Relaxed structures: MgZn7O8

Biaxial strain was applied to MgZn7O8 in the (001) plane. Positive strain is tensile. Indices refer to the conventional cell of the ordered crystal (C2/m). On the cubic axes of the simpler crystal in which Mg and Zn aren't told apart, (001) is of the type {311}. The atoms and the rest of the lattice relaxed, so that the only stress is the imposed one.

MgZn7O8 (C2/m), relaxed in PBEsol (VASP):
{"group": "C2/m", "cell": {"a": 10.002, "b": 3.019, "c": 10.448, "beta": 100.03}, "sites": [["Mg", "2d", 0, 0.5, 0.5], ["O", "4i", 0.1222, 0, 0.4389], ["O", "4i", 0.1247, 0.5, 0.1879], ["O", "4i", 0.1249, 0.5, 0.6856], ["O", "4i", 0.1252, 0, 0.9375], ["Zn", "2b", 0, 0.5, 0], ["Zn", "4i", 0.0011, 0, 0.7502], ["Zn", "4i", 0.2478, 0.5, 0.3756], ["Zn", "4i", 0.2494, 0.5, 0.8738]]}

MgZn7O8 (C2/m), -1% biaxial strain in the (001) plane, relaxed in PBEsol (VASP):
{"group": "C2/m", "cell": {"a": 9.902, "b": 2.989, "c": 10.542, "beta": 99.57}, "sites": [["Mg", "2d", 0, 0.5, 0.5], ["O", "4i", 0.1223, 0, 0.4388], ["O", "4i", 0.1247, 0.5, 0.6849], ["O", "4i", 0.1248, 0.5, 0.1878], ["O", "4i", 0.1251, 0, 0.9371], ["Zn", "2b", 0, 0.5, 0], ["Zn", "4i", 0.0012, 0, 0.7499], ["Zn", "4i", 0.2476, 0.5, 0.3758], ["Zn", "4i", 0.2495, 0.5, 0.8737]]}

MgZn7O8 (C2/m), -0.5% biaxial strain in the (001) plane, relaxed in PBEsol (VASP):
{"group": "C2/m", "cell": {"a": 9.952, "b": 3.004, "c": 10.494, "beta": 99.79}, "sites": [["Mg", "2d", 0, 0.5, 0.5], ["O", "4i", 0.1222, 0, 0.4389], ["O", "4i", 0.1247, 0.5, 0.1879], ["O", "4i", 0.1248, 0.5, 0.6852], ["O", "4i", 0.1251, 0, 0.9373], ["Zn", "2b", 0, 0.5, 0], ["Zn", "4i", 0.0011, 0, 0.7501], ["Zn", "4i", 0.2477, 0.5, 0.3757], ["Zn", "4i", 0.2494, 0.5, 0.8737]]}

MgZn7O8 (C2/m), +0.5% biaxial strain in the (001) plane, relaxed in PBEsol (VASP):
{"group": "C2/m", "cell": {"a": 10.052, "b": 3.034, "c": 10.404, "beta": 100.29}, "sites": [["Mg", "2d", 0, 0.5, 0.5], ["O", "4i", 0.1221, 0, 0.439], ["O", "4i", 0.1247, 0.5, 0.1881], ["O", "4i", 0.125, 0.5, 0.6859], ["O", "4i", 0.1252, 0, 0.9377], ["Zn", "2b", 0, 0.5, 0], ["Zn", "4i", 0.001, 0, 0.7503], ["Zn", "4i", 0.248, 0.5, 0.3756], ["Zn", "4i", 0.2494, 0.5, 0.8738]]}

MgZn7O8 (C2/m), +1% biaxial strain in the (001) plane, relaxed in PBEsol (VASP):
{"group": "C2/m", "cell": {"a": 10.102, "b": 3.049, "c": 10.363, "beta": 100.56}, "sites": [["Mg", "2d", 0, 0.5, 0.5], ["O", "4i", 0.122, 0, 0.4392], ["O", "4i", 0.1246, 0.5, 0.1882], ["O", "4i", 0.125, 0.5, 0.6863], ["O", "4i", 0.1252, 0, 0.9379], ["Zn", "2b", 0, 0.5, 0], ["Zn", "4i", 0.001, 0, 0.7504], ["Zn", "4i", 0.2481, 0.5, 0.3755], ["Zn", "4i", 0.2494, 0.5, 0.8739]]}

MgZn7O8 (C2/m), +1% biaxial strain in the (001) plane, other dimensions held, relaxed in PBEsol (VASP):
{"group": "C2/m", "cell": {"a": 10.102, "b": 3.049, "c": 10.451, "beta": 100.13}, "sites": [["Mg", "2d", 0, 0.5, 0.5], ["O", "4i", 0.1223, 0, 0.4389], ["O", "4i", 0.1247, 0.5, 0.188], ["O", "4i", 0.1249, 0.5, 0.686], ["O", "4i", 0.1251, 0, 0.9377], ["Zn", "2b", 0, 0.5, 0], ["Zn", "4i", 0.001, 0, 0.7504], ["Zn", "4i", 0.248, 0.5, 0.3755], ["Zn", "4i", 0.2494, 0.5, 0.8738]]}
